Monoclinic Ta3Mo2VC6 from first principles

The starting structure is that of TaC (Fm-3m), with 1/6 of the Ta replaced by V and 1/3 of the Ta replaced by Mo in one ordered arrangement.

How was it computed?
PBE: plane-wave DFT (GPAW), gave the structure
SevenNet-0: machine-learned potential, relaxed for itself

Computing times, on virtual CPUs of a shared server
Method | k-points | One run
PBE (GPAW) | 6×11×4 | 4 min on 8 CPUs
r2SCAN (VASP) | 6×11×4 | not given
SevenNet-0 | n/a | under 1 s on 1 CPU
One run is the wall time to compute the 12-atom cell from scratch, at fixed geometry with those k-points, plus any analysis of its bands, orbitals and charges, which differs between methods.

The density of states is a broadened average over interpolated bands, and can be 20% or more from the value at the Fermi level itself. The formation energy's elemental references include diamond-cubic C.

Where are the atoms?
data_Ta3Mo2VC6
_symmetry_space_group_name_H-M 'Pm'
_symmetry_Int_Tables_number 6
_cell_length_a 5.415
_cell_length_b 3.107
_cell_length_c 7.586
_cell_angle_alpha 90
_cell_angle_beta 90.15
_cell_angle_gamma 90
loop_
_atom_site_label
_atom_site_fract_x
_atom_site_fract_y
_atom_site_fract_z
C1 0.6738 0 0.1733
C2 0.1644 0.5 0.1726
C3 0.9943 0 0.4899
C4 0.8372 0.5 0.8331
C5 0.5027 0.5 0.4962
C6 0.3313 0 0.8349
V1 0.8146 0.5 0.3428
Mo1 0.5045 0.5 0.0028
Mo2 0.3477 0 0.3224
Ta1 0.999 0 0.0071
Ta2 0.1669 0.5 0.6567
Ta3 0.6637 0 0.6683

What does the calculation predict?
Property | PBE | SevenNet-0
Formation energy (eV/atom) | −0.370 | −0.393
Volume per atom (Å³) | 10.64 | 10.70
Density of states within 0.4 eV of E_F (states/eV per atom) | 0.45 | n/a

It has no band gap in PBE, and the states at the Fermi level are mainly Mo d, V d and Ta d.

What is known of its stability?
At 0 K, SevenNet-0 finds it unstable, with imaginary vibration at the zone centre (down to 37i cm⁻¹).